Relaxed structures: Ni2Si

Films of Ni2Si with (100) faces were cut to different thicknesses. Each has the bulk's composition, and bare surfaces. The in-plane lattice was held at the bulk's, and all atoms relaxed.

Ni2Si (Pnma), relaxed in PBE (VASP):
{"group": "Pnma", "cell": {"a": 5.013, "b": 3.733, "c": 7.08}, "sites": [["Ni", "4c", 0.0416, 0.75, 0.7955], ["Ni", "4c", 0.1699, 0.75, 0.4399], ["Si", "4c", 0.2124, 0.75, 0.1147]]}

The (100) surface of Ni2Si (Pnma), 5.0 Å film, relaxed in PBE (VASP):
12
Lattice="3.7326 0 0 0 7.0796 0 0 0 17.5949" pbc="T T F"
Ni 2.799 5.6 6.753
Si 2.799 0.787 7.3
Si 0.933 4.39 7.47
Ni 2.799 3.118 7.563
Ni 0.933 6.641 7.997
Ni 0.933 1.947 8.428
Ni 2.799 5.132 9.167
Ni 2.799 0.439 9.598
Ni 0.933 3.961 10.032
Si 2.799 2.689 10.125
Si 0.933 6.292 10.295
Ni 0.933 1.48 10.841

The (100) surface of Ni2Si (Pnma), 7.5 Å film, relaxed in PBE (VASP):
18
Lattice="3.7326 0 0 0 7.0796 0 0 0 20.1008" pbc="T T F"
Ni 2.799 5.675 6.725
Si 2.799 0.797 7.403
Ni 2.799 3.135 7.35
Si 0.933 4.427 7.367
Ni 0.933 6.634 8.087
Ni 0.933 2.009 8.48
Ni 2.799 5.004 9.089
Ni 2.799 0.403 9.704
Si 2.799 2.713 9.744
Ni 0.933 3.943 10.397
Si 0.933 6.252 10.357
Ni 0.933 1.465 11.012
Ni 2.799 5.549 11.621
Ni 2.799 3.094 12.014
Si 2.799 0.887 12.734
Si 0.933 4.336 12.698
Ni 0.933 6.674 12.75
Ni 0.933 2.135 13.376

The (100) surface of Ni2Si (Pnma), 10.0 Å film, relaxed in PBE (VASP):
24
Lattice="3.7326 0 0 0 7.0796 0 0 0 22.6068" pbc="T T F"
Ni 2.799 5.731 6.709
Ni 2.799 3.185 7.348
Si 0.933 4.488 7.34
Si 2.799 0.864 7.378
Ni 0.933 6.713 8.038
Ni 0.933 2.083 8.524
Ni 2.799 5.034 9.071
Ni 2.799 0.459 9.687
Si 2.799 2.792 9.778
Si 0.933 6.257 10.268
Ni 0.933 3.984 10.511
Ni 0.933 1.466 11.046
Ni 2.799 5.614 11.561
Ni 2.799 3.096 12.096
Si 2.799 0.822 12.338
Si 0.933 4.287 12.829
Ni 0.933 6.621 12.919
Ni 0.933 2.046 13.536
Ni 2.799 4.996 14.082
Ni 2.799 0.367 14.569
Si 0.933 6.216 15.228
Si 2.799 2.592 15.267
Ni 0.933 3.895 15.259
Ni 0.933 1.349 15.898
